Relaxed structures: PdPtAuCu2

Hydrostatic pressure was applied to PdPtAuCu2. The atoms and the lattice relaxed at each pressure.

PdPtAuCu2 (Cm), relaxed in vdW-DF3-opt1 (Quantum ESPRESSO):
{"group": "Cm", "cell": {"a": 8.313, "b": 3.922, "c": 5.806, "beta": 131.77}, "sites": [["Au", "2a", 0.0015, 0, 0.0007], ["Cu", "2a", 0.0909, 0.5, 0.7847], ["Cu", "2a", 0.4089, 0, 0.2131], ["Pd", "2a", 0.2971, 0.5, 0.3839], ["Pt", "2a", 0.2016, 0, 0.6176]]}

PdPtAuCu2 (Cm), relaxed in r2SCAN+SOC (our DFT code):
{"group": "Cm", "cell": {"a": 8.367, "b": 3.915, "c": 5.855, "beta": 132.19}, "sites": [["Au", "2a", 0.0012, 0, 0.001], ["Cu", "2a", 0.0917, 0.5, 0.7861], ["Cu", "2a", 0.4079, 0, 0.2109], ["Pd", "2a", 0.2982, 0.5, 0.3861], ["Pt", "2a", 0.201, 0, 0.6158]]}

PdPtAuCu2 (Cm), relaxed in LDA (SIESTA):
{"group": "Cm", "cell": {"a": 8.205, "b": 3.869, "c": 5.733, "beta": 131.85}, "sites": [["Au", "2a", 0.0019, 0, 0.0005], ["Cu", "2a", 0.0914, 0.5, 0.7848], ["Cu", "2a", 0.4087, 0, 0.214], ["Pd", "2a", 0.2971, 0.5, 0.3849], ["Pt", "2a", 0.2009, 0, 0.6158]]}

PdPtAuCu2 (Cm), at 2.5 GPa, relaxed in r2SCAN (our DFT code):
{"group": "Cm", "cell": {"a": 8.31, "b": 3.912, "c": 5.808, "beta": 131.84}, "sites": [["Au", "2a", 0.0016, 0, 0.0008], ["Cu", "2a", 0.0911, 0.5, 0.7851], ["Cu", "2a", 0.4087, 0, 0.2125], ["Pd", "2a", 0.2973, 0.5, 0.3842], ["Pt", "2a", 0.2013, 0, 0.6173]]}

PdPtAuCu2 (Cm), at 2.5 GPa, relaxed in PBEsol (our DFT code):
{"group": "Cm", "cell": {"a": 8.283, "b": 3.878, "c": 5.798, "beta": 132.21}, "sites": [["Au", "2a", 0.0015, 0, 0.0006], ["Cu", "2a", 0.0923, 0.5, 0.787], ["Cu", "2a", 0.4077, 0, 0.2113], ["Pd", "2a", 0.2979, 0.5, 0.3861], ["Pt", "2a", 0.2007, 0, 0.615]]}

PdPtAuCu2 (Cm), at 2.5 GPa, relaxed in HSE06 (our DFT code):
{"group": "Cm", "cell": {"a": 8.295, "b": 3.941, "c": 5.797, "beta": 131.42}, "sites": [["Au", "2a", 0.0007, 0, 0.0003], ["Cu", "2a", 0.0915, 0.5, 0.7859], ["Cu", "2a", 0.4086, 0, 0.2124], ["Pd", "2a", 0.2969, 0.5, 0.3846], ["Pt", "2a", 0.2023, 0, 0.6168]]}

PdPtAuCu2 (Cm), at 5 GPa, relaxed in r2SCAN (our DFT code):
{"group": "Cm", "cell": {"a": 8.267, "b": 3.899, "c": 5.776, "beta": 131.74}, "sites": [["Au", "2a", 0.0016, 0, 0.0008], ["Cu", "2a", 0.0912, 0.5, 0.7853], ["Cu", "2a", 0.4086, 0, 0.2126], ["Pd", "2a", 0.2971, 0.5, 0.3837], ["Pt", "2a", 0.2014, 0, 0.6175]]}

PdPtAuCu2 (Cm), at 5 GPa, relaxed in PBEsol (our DFT code):
{"group": "Cm", "cell": {"a": 8.243, "b": 3.866, "c": 5.768, "beta": 132.12}, "sites": [["Au", "2a", 0.0015, 0, 0.0005], ["Cu", "2a", 0.0924, 0.5, 0.7871], ["Cu", "2a", 0.4076, 0, 0.2115], ["Pd", "2a", 0.2977, 0.5, 0.3856], ["Pt", "2a", 0.2008, 0, 0.6152]]}

PdPtAuCu2 (Cm), at 5 GPa, relaxed in HSE06 (our DFT code):
{"group": "Cm", "cell": {"a": 8.245, "b": 3.929, "c": 5.761, "beta": 131.29}, "sites": [["Au", "2a", 0.0007, 0, 0.0002], ["Cu", "2a", 0.0916, 0.5, 0.786], ["Cu", "2a", 0.4086, 0, 0.2127], ["Pd", "2a", 0.2966, 0.5, 0.3839], ["Pt", "2a", 0.2024, 0, 0.6172]]}

PdPtAuCu2 (Cm), at 10 GPa, relaxed in r2SCAN (our DFT code):
{"group": "Cm", "cell": {"a": 8.185, "b": 3.877, "c": 5.717, "beta": 131.53}, "sites": [["Au", "2a", 0.0016, 0, 0.0006], ["Cu", "2a", 0.0914, 0.5, 0.7856], ["Cu", "2a", 0.4086, 0, 0.2131], ["Pd", "2a", 0.2966, 0.5, 0.3828], ["Pt", "2a", 0.2017, 0, 0.618]]}

PdPtAuCu2 (Cm), at 10 GPa, relaxed in PBEsol (our DFT code):
{"group": "Cm", "cell": {"a": 8.17, "b": 3.845, "c": 5.714, "beta": 131.95}, "sites": [["Au", "2a", 0.0015, 0, 0.0004], ["Cu", "2a", 0.0925, 0.5, 0.7873], ["Cu", "2a", 0.4077, 0, 0.2119], ["Pd", "2a", 0.2973, 0.5, 0.3848], ["Pt", "2a", 0.2011, 0, 0.6157]]}

PdPtAuCu2 (Cm), at 10 GPa, relaxed in vdW-DF3-opt1 (Quantum ESPRESSO):
{"group": "Cm", "cell": {"a": 8.144, "b": 3.878, "c": 5.683, "beta": 131.31}, "sites": [["Au", "2a", 0.0015, 0, 0.0004], ["Cu", "2a", 0.0912, 0.5, 0.7851], ["Cu", "2a", 0.4089, 0, 0.214], ["Pd", "2a", 0.2962, 0.5, 0.3819], ["Pt", "2a", 0.2022, 0, 0.6187]]}

PdPtAuCu2 (Cm), at 10 GPa, relaxed in r2SCAN+SOC (our DFT code):
{"group": "Cm", "cell": {"a": 8.197, "b": 3.868, "c": 5.73, "beta": 131.77}, "sites": [["Au", "2a", 0.0013, 0, 0.0006], ["Cu", "2a", 0.0921, 0.5, 0.7866], ["Cu", "2a", 0.4078, 0, 0.2119], ["Pd", "2a", 0.2972, 0.5, 0.3841], ["Pt", "2a", 0.2016, 0, 0.6168]]}

PdPtAuCu2 (Cm), at 10 GPa, relaxed in HSE06 (our DFT code):
{"group": "Cm", "cell": {"a": 8.154, "b": 3.907, "c": 5.693, "beta": 131.02}, "sites": [["Au", "2a", 0.0008, 0, 0], ["Cu", "2a", 0.0917, 0.5, 0.786], ["Cu", "2a", 0.4086, 0, 0.2134], ["Pd", "2a", 0.2961, 0.5, 0.3826], ["Pt", "2a", 0.2028, 0, 0.618]]}

PdPtAuCu2 (Cm), at 10 GPa, relaxed in LDA (SIESTA):
{"group": "Cm", "cell": {"a": 8.073, "b": 3.824, "c": 5.637, "beta": 131.6}, "sites": [["Au", "2a", 0.0018, 0, 0.0002], ["Cu", "2a", 0.0918, 0.5, 0.7855], ["Cu", "2a", 0.4086, 0, 0.2144], ["Pd", "2a", 0.2965, 0.5, 0.3833], ["Pt", "2a", 0.2013, 0, 0.6167]]}
